Relaxed structures: Cr2Rh3Zn

Films of Cr2Rh3Zn with (101) faces were cut to different thicknesses. Each has the bulk's composition, and bare surfaces. Indices refer to the conventional cell of the ordered crystal (P4/mmm). On the cubic axes of the simpler crystal in which Cr and Zn aren't told apart, (101) is of the type {310}. The in-plane lattice was held at the bulk's, and all atoms relaxed.

Cr2Rh3Zn (P4/mmm), spin-polarized, relaxed in r2SCAN:
{"group": "P4/mmm", "cell": {"a": 3.026, "c": 8.877}, "sites": [["Cr", "2g", 0, 0, 0.1704], ["Rh", "1c", 0.5, 0.5, 0], ["Rh", "2h", 0.5, 0.5, 0.331], ["Zn", "1b", 0, 0, 0.5]]}

The (101) surface of Cr2Rh3Zn (P4/mmm), 5.7 Å film, spin-polarized, relaxed in PBEsol:
12
Lattice="9.3451 0 0 0 2.9878 0 0 0 17.6935" pbc="T T F"
Cr 1.472 0 6.553
Rh 6.287 1.494 6.82
Zn 4.223 0 7.273
Rh 8.889 1.494 7.289
Rh 2.38 1.494 8.351
Cr 7.086 0 8.553
Cr 0.349 0 9.141
Rh 5.055 1.494 9.342
Zn 3.212 0 10.42
Rh 7.891 1.494 10.405
Rh 1.148 1.494 10.874
Cr 5.964 0 11.141

The (101) surface of Cr2Rh3Zn (P4/mmm), 5.7 Å film, spin-polarized, relaxed in r2SCAN:
12
Lattice="9.3784 0 0 0 3.0263 0 0 0 17.6935" pbc="T T F"
Cr 1.461 0 6.472
Rh 6.248 1.513 6.74
Zn 4.255 0 7.327
Rh 8.899 1.513 7.305
Rh 2.398 1.513 8.312
Cr 7.059 0 8.5
Cr 0.403 0 9.193
Rh 5.064 1.513 9.381
Zn 3.207 0 10.367
Rh 7.942 1.513 10.389
Rh 1.214 1.513 10.954
Cr 6.001 0 11.221

The (101) surface of Cr2Rh3Zn (P4/mmm), 8.5 Å film, spin-polarized, relaxed in PBEsol:
18
Lattice="9.3451 0 0 0 2.9878 0 0 0 20.5242" pbc="T T F"
Cr 1.347 0 6.569
Rh 6.245 1.494 6.659
Zn 4.193 0 7.191
Rh 8.904 1.494 7.609
Rh 2.383 1.494 8.335
Cr 6.95 0 8.369
Rh 5.104 1.494 9.258
Cr 0.517 0 9.396
Zn 3.24 0 10.262
Rh 7.913 1.494 10.262
Cr 5.963 0 11.128
Rh 1.376 1.494 11.266
Cr 8.875 0 12.155
Rh 4.097 1.494 12.189
Rh 6.921 1.494 12.915
Zn 2.287 0 13.333
Rh 0.235 1.494 13.865
Cr 5.133 0 13.955

The (101) surface of Cr2Rh3Zn (P4/mmm), 8.5 Å film, spin-polarized, relaxed in r2SCAN:
18
Lattice="9.3784 0 0 0 3.0263 0 0 0 20.5242" pbc="T T F"
Cr 1.385 0 6.49
Rh 6.195 1.513 6.624
Zn 4.212 0 7.249
Rh 8.907 1.513 7.527
Rh 2.402 1.513 8.329
Cr 6.981 0 8.352
Cr 0.502 0 9.335
Rh 5.125 1.513 9.279
Zn 3.252 0 10.262
Rh 7.941 1.513 10.262
Cr 6.002 0 11.189
Rh 1.379 1.513 11.245
Cr 8.901 0 12.172
Rh 4.101 1.513 12.195
Rh 6.974 1.513 12.997
Zn 2.291 0 13.276
Rh 0.308 1.513 13.9
Cr 5.118 0 14.034

The (101) surface of Cr2Rh3Zn (P4/mmm), 11.3 Å film, spin-polarized, relaxed in PBEsol (doubtful):
24
Lattice="9.3451 0 0 0 2.9878 0 0 0 23.3548" pbc="T T F"
Rh 6.05 1.494 6.758
Cr 1.185 0 6.896
Rh 8.611 1.494 7.078
Zn 4.052 0 7.283
Cr 7.058 0 8.467
Rh 2.344 1.494 8.495
Cr 0.244 0 9.009
Rh 5.077 1.494 9.295
Zn 3.246 0 10.431
Rh 7.941 1.494 10.397
Cr 5.968 0 11.07
Rh 1.188 1.494 11.079
Cr 8.902 0 12.285
Rh 4.337 1.494 12.276
Zn 2.279 0 12.923
Rh 6.929 1.494 12.957
Rh 0.449 1.494 14.06
Cr 5.281 0 14.346
Cr 7.813 0 14.888
Rh 3.181 1.494 14.859
Zn 1.473 0 16.072
Rh 6.259 1.494 16.277
Cr 4.34 0 16.459
Rh 8.82 1.494 16.596

The (101) surface of Cr2Rh3Zn (P4/mmm), 11.3 Å film, spin-polarized, relaxed in r2SCAN (doubtful):
24
Lattice="9.3784 0 0 0 3.0263 0 0 0 23.3548" pbc="T T F"
Cr 1.38 0 6.465
Rh 6.201 1.513 6.656
Zn 4.205 0 7.233
Rh 8.883 1.513 7.513
Rh 2.391 1.513 8.301
Cr 6.998 0 8.38
Cr 0.5 0 9.295
Rh 5.118 1.513 9.271
Zn 3.226 0 10.239
Rh 7.966 1.513 10.313
Cr 6.005 0 11.133
Rh 1.353 1.513 11.232
Rh 4.192 1.513 12.123
Cr 8.918 0 12.221
Rh 6.958 1.513 13.042
Zn 2.319 0 13.116
Cr 5.045 0 14.06
Rh 0.427 1.513 14.084
Cr 7.926 0 14.975
Rh 3.154 1.513 15.054
Rh 6.04 1.513 15.842
Zn 1.34 0 16.122
Rh 8.722 1.513 16.699
Cr 4.165 0 16.89
